Relaxed structures: Al2SbAs

In Al2SbAs, every Al atom was replaced by Ga or In. Each began in the structure of Al2SbAs, and the atoms and the lattice relaxed within its symmetry.

Ga2SbAs (P-4m2), held on the lattice of Al2SbAs, relaxed in PBEsol (VASP):
{"group": "P-4m2", "cell": {"a": 4.19, "c": 5.926}, "sites": [["As", "1a", 0, 0, 0], ["Ga", "2g", 0, 0.5, 0.2328], ["Sb", "1c", 0.5, 0.5, 0.5]]}
